Crystal record: Au2Ag3Zn6 (C2/m)

The starting structure is a calculated one from the Alexandria database (agm005616281).

Our DFT code relaxed the cell in r2SCAN, with our DFT code's soft PAW datasets, plane waves to 500 eV, Gaussian smearing of 0.1 eV. A copy was also relaxed with PBEsol (our DFT code) and the machine-learned potential SevenNet-l3i5.

Computing times, on virtual CPUs of a shared AMD EPYC server
Method | k-points | One run
r2SCAN (our DFT code) | 10×10×3 | 2.5 min on 1 CPU
r2SCAN (VASP) | 10×10×3 | not given
PBEsol (our DFT code) | 10×10×3 | 99 s on 1 CPU
r2SCAN+SOC (our DFT code) | 10×10×3 | 1.7 min on 6 CPUs
HSE06 (our DFT code) | 10×10×3 | 3.9 min on 12 CPUs
SevenNet-l3i5 | n/a | under 1 s on 1 CPU
One run is the wall time to compute the 11-atom cell from scratch, at fixed geometry with those k-points, plus any analysis of its bands, orbitals and charges, which differs between methods.

The density of states is a broadened average over interpolated bands, and can be 20% or more from the value at the Fermi level itself.

Formation energy (eV/atom): r2SCAN gives −0.032, PBEsol gives −0.038, SevenNet-l3i5 gives −0.083
Volume per atom (Å³): r2SCAN gives 16.49, PBEsol gives 16.11, SevenNet-l3i5 gives 17.27
Bulk modulus (GPa): PBEsol gives 106
Density of states within 0.4 eV of E_F (states/eV per atom): r2SCAN gives 0.29, PBEsol gives 0.29
Shear modulus (GPa): PBEsol gives 25
Debye temperature from elasticity (K): PBEsol gives 205
Highest phonon at Γ (cm⁻¹): PBEsol gives 218, SevenNet-l3i5 gives 201

It has no band gap in r2SCAN. It has none in HSE06 either. With 14×14×4 k-points in place of 10×10×3, r2SCAN gives a density of states within 0.4 eV of E_F of 0.26 states/eV per atom.

At 0 K, PBEsol finds no imaginary vibration at the zone centre, though SevenNet-l3i5 finds almost no stiffness against one strain.

data_Au2Ag3Zn6
_symmetry_space_group_name_H-M 'C2/m'
_symmetry_Int_Tables_number 12
_cell_length_a 12.702
_cell_length_b 2.827
_cell_length_c 10.244
_cell_angle_alpha 90
_cell_angle_beta 99.63
_cell_angle_gamma 90
loop_
_atom_site_label
_atom_site_fract_x
_atom_site_fract_y
_atom_site_fract_z
Zn1 0.0173 0 0.7473
Zn2 0.6543 0 0.1749
Zn3 0.3745 0 0.3889
Ag1 0 0 0
Ag2 0.3225 0 0.1
Au1 0.165 0 0.4043